Relaxed structures: CsMgF3

In CsMgF3, every Cs atom was replaced by K, Rb or Ag. Each began in the structure of CsMgF3, and the atoms and the lattice relaxed within its symmetry.

KMgF3 (Pm-3m), relaxed in PBE (Quantum ESPRESSO):
{"group": "Pm-3m", "cell": {"a": 4.053}, "sites": [["F", "3c", 0, 0.5, 0.5], ["K", "1a", 0, 0, 0], ["Mg", "1b", 0.5, 0.5, 0.5]]}

RbMgF3 (Pm-3m), relaxed in PBE (Quantum ESPRESSO):
{"group": "Pm-3m", "cell": {"a": 4.129}, "sites": [["F", "3c", 0, 0.5, 0.5], ["Mg", "1b", 0.5, 0.5, 0.5], ["Rb", "1a", 0, 0, 0]]}

AgMgF3 (Pm-3m), unstable to distortion according to a learned potential, relaxed in PBE (Quantum ESPRESSO):
{"group": "Pm-3m", "cell": {"a": 3.986}, "sites": [["Ag", "1a", 0, 0, 0], ["F", "3c", 0, 0.5, 0.5], ["Mg", "1b", 0.5, 0.5, 0.5]]}

RbMgF3 (Pm-3m), held on the lattice of CsMgF3, relaxed in PBE (Quantum ESPRESSO):
{"group": "Pm-3m", "cell": {"a": 4.251}, "sites": [["F", "3c", 0, 0.5, 0.5], ["Mg", "1b", 0.5, 0.5, 0.5], ["Rb", "1a", 0, 0, 0]]}
